Relaxed structures: MgHg3SeTe3

In MgHg3SeTe3, every Mg atom was replaced by Be, Zn or Pb. Each began in the structure of MgHg3SeTe3, and the atoms and the lattice relaxed within its symmetry.

MgHg3SeTe3 (R3m), relaxed in vdW-DF3-opt1 (Quantum ESPRESSO):
{"group": "R3m", "cell": {"a": 4.562, "c": 44.388}, "sites": [["Hg", "3a", 0, 0, 0], ["Hg", "3a", 0, 0, 0.4972], ["Hg", "3a", 0, 0, 0.7539], ["Mg", "3a", 0, 0, 0.2495], ["Se", "3a", 0, 0, 0.4371], ["Te", "3a", 0, 0, 0.1866], ["Te", "3a", 0, 0, 0.6896], ["Te", "3a", 0, 0, 0.936]]}

BeHg3SeTe3 (R3m), relaxed in PBEsol (our DFT code):
{"group": "R3m", "cell": {"a": 4.373, "c": 43.278}, "sites": [["Be", "3a", 0, 0, 0.249], ["Hg", "3a", 0, 0, 0.5005], ["Hg", "3a", 0, 0, 0.753], ["Hg", "3a", 0, 0, 0.9949], ["Se", "3a", 0, 0, 0.4402], ["Te", "3a", 0, 0, 0.1934], ["Te", "3a", 0, 0, 0.6884], ["Te", "3a", 0, 0, 0.9306]]}

BeHg3SeTe3 (R3m), relaxed in HSE06 (our DFT code):
{"group": "R3m", "cell": {"a": 4.407, "c": 43.537}, "sites": [["Be", "3a", 0, 0, 0.7513], ["Hg", "3a", 0, 0, 0.0049], ["Hg", "3a", 0, 0, 0.2474], ["Hg", "3a", 0, 0, 0.4992], ["Se", "3a", 0, 0, 0.5597], ["Te", "3a", 0, 0, 0.0691], ["Te", "3a", 0, 0, 0.3117], ["Te", "3a", 0, 0, 0.8067]]}

ZnHg3SeTe3 (R3m), relaxed in r2SCAN (our DFT code):
{"group": "R3m", "cell": {"a": 4.499, "c": 44.123}, "sites": [["Hg", "3a", 0, 0, 0.0022], ["Hg", "3a", 0, 0, 0.2468], ["Hg", "3a", 0, 0, 0.5012], ["Se", "3a", 0, 0, 0.5614], ["Te", "3a", 0, 0, 0.0662], ["Te", "3a", 0, 0, 0.3111], ["Te", "3a", 0, 0, 0.8105], ["Zn", "3a", 0, 0, 0.7506]]}

ZnHg3SeTe3 (R3m), relaxed in PBEsol (our DFT code):
{"group": "R3m", "cell": {"a": 4.46, "c": 43.73}, "sites": [["Hg", "3a", 0, 0, 0.4988], ["Hg", "3a", 0, 0, 0.7533], ["Hg", "3a", 0, 0, 0.9978], ["Se", "3a", 0, 0, 0.4385], ["Te", "3a", 0, 0, 0.1894], ["Te", "3a", 0, 0, 0.6889], ["Te", "3a", 0, 0, 0.9338], ["Zn", "3a", 0, 0, 0.2495]]}

ZnHg3SeTe3 (R3m), relaxed in HSE06 (our DFT code):
{"group": "R3m", "cell": {"a": 4.504, "c": 44.042}, "sites": [["Hg", "3a", 0, 0, 0.0018], ["Hg", "3a", 0, 0, 0.247], ["Hg", "3a", 0, 0, 0.5011], ["Se", "3a", 0, 0, 0.5616], ["Te", "3a", 0, 0, 0.0658], ["Te", "3a", 0, 0, 0.3112], ["Te", "3a", 0, 0, 0.8109], ["Zn", "3a", 0, 0, 0.7506]]}

PbHg3SeTe3 (R3m), unstable to distortion according to a learned potential, relaxed in PBEsol (our DFT code):
{"group": "R3m", "cell": {"a": 4.536, "c": 47.879}, "sites": [["Hg", "3a", 0, 0, 0.2467], ["Hg", "3a", 0, 0, 0.5097], ["Hg", "3a", 0, 0, 0.9931], ["Pb", "3a", 0, 0, 0.7523], ["Se", "3a", 0, 0, 0.5658], ["Te", "3a", 0, 0, 0.0531], ["Te", "3a", 0, 0, 0.3069], ["Te", "3a", 0, 0, 0.8222]]}

PbHg3SeTe3 (R3m), unstable to distortion according to a learned potential, relaxed in vdW-DF3-opt1 (Quantum ESPRESSO):
{"group": "R3m", "cell": {"a": 4.563, "c": 48.165}, "sites": [["Hg", "3a", 0, 0, 0.0067], ["Hg", "3a", 0, 0, 0.4902], ["Hg", "3a", 0, 0, 0.7535], ["Pb", "3a", 0, 0, 0.2475], ["Se", "3a", 0, 0, 0.4342], ["Te", "3a", 0, 0, 0.1782], ["Te", "3a", 0, 0, 0.6932], ["Te", "3a", 0, 0, 0.9465]]}

PbHg3SeTe3 (R3m), unstable to distortion according to a learned potential, relaxed in HSE06 (our DFT code):
{"group": "R3m", "cell": {"a": 4.581, "c": 48.234}, "sites": [["Hg", "3a", 0, 0, 0.0071], ["Hg", "3a", 0, 0, 0.491], ["Hg", "3a", 0, 0, 0.7531], ["Pb", "3a", 0, 0, 0.2479], ["Se", "3a", 0, 0, 0.4341], ["Te", "3a", 0, 0, 0.1774], ["Te", "3a", 0, 0, 0.6926], ["Te", "3a", 0, 0, 0.9468]]}

PbHg3SeTe3 (R3m), unstable to distortion according to a learned potential, relaxed in LDA (CP2K):
{"group": "R3m", "cell": {"a": 4.495, "c": 47.526}, "sites": [["Hg", "3a", 0, 0, 0.0065], ["Hg", "3a", 0, 0, 0.4902], ["Hg", "3a", 0, 0, 0.7535], ["Pb", "3a", 0, 0, 0.2477], ["Se", "3a", 0, 0, 0.4343], ["Te", "3a", 0, 0, 0.1783], ["Te", "3a", 0, 0, 0.6932], ["Te", "3a", 0, 0, 0.9464]]}
